HfZrN2 (P4mm)

The starting structure is that of ZrN (Fm-3m), with 1/2 of the Zr replaced by Hf in one ordered arrangement.

PBEsol: plane-wave DFT (VASP), gave the structure
PET-MAD-S 1.6: machine-learned potential, relaxed for itself

Computing times, on virtual CPUs of a shared server
Method | k-points | One run
PBEsol (VASP) | 10×10×2 | 4.6 min on 1 CPU
rSCAN (VASP) | 10×10×2 | 4.7 min on 4 CPUs
PET-MAD-S 1.6 | n/a | under 1 s on 1 CPU
One run is the wall time to compute the 12-atom cell from scratch, at fixed geometry with those k-points, plus any analysis of its bands, orbitals and charges, which differs between methods.

The density of states is a broadened average over interpolated bands, and can be 20% or more from the value at the Fermi level itself.

The crystal is tetragonal (P4mm). Its primitive cell in extended XYZ format, in Å:
12
Lattice="-3.1925 0 0 0 -3.1925 0 0 0 13.6156" pbc="T T T"
N 0 0 13.584
N -1.596 -1.596 2.23
N 0 0 4.579
N -1.596 -1.596 6.806
N 0 0 9.072
N -1.596 -1.596 11.383
Zr 0 0 2.277
Zr -1.596 -1.596 4.52
Zr -1.596 -1.596 9.091
Hf 0 0 6.819
Hf 0 0 11.329
Hf -1.596 -1.596 0.003

Property | PBEsol | PET-MAD-S 1.6
Formation energy (eV/atom) | −1.974 | −1.949
Volume per atom (Å³) | 11.56 | 11.90
Bulk modulus (GPa) | n/a | 218
Density of states within 0.4 eV of E_F (states/eV per atom) | 0.31 | n/a

It has no band gap in PBEsol, and the states at the Fermi level are mainly Zr d and Hf d.

At 0 K, PET-MAD-S 1.6 finds no imaginary vibration in a supercell of 48 atoms.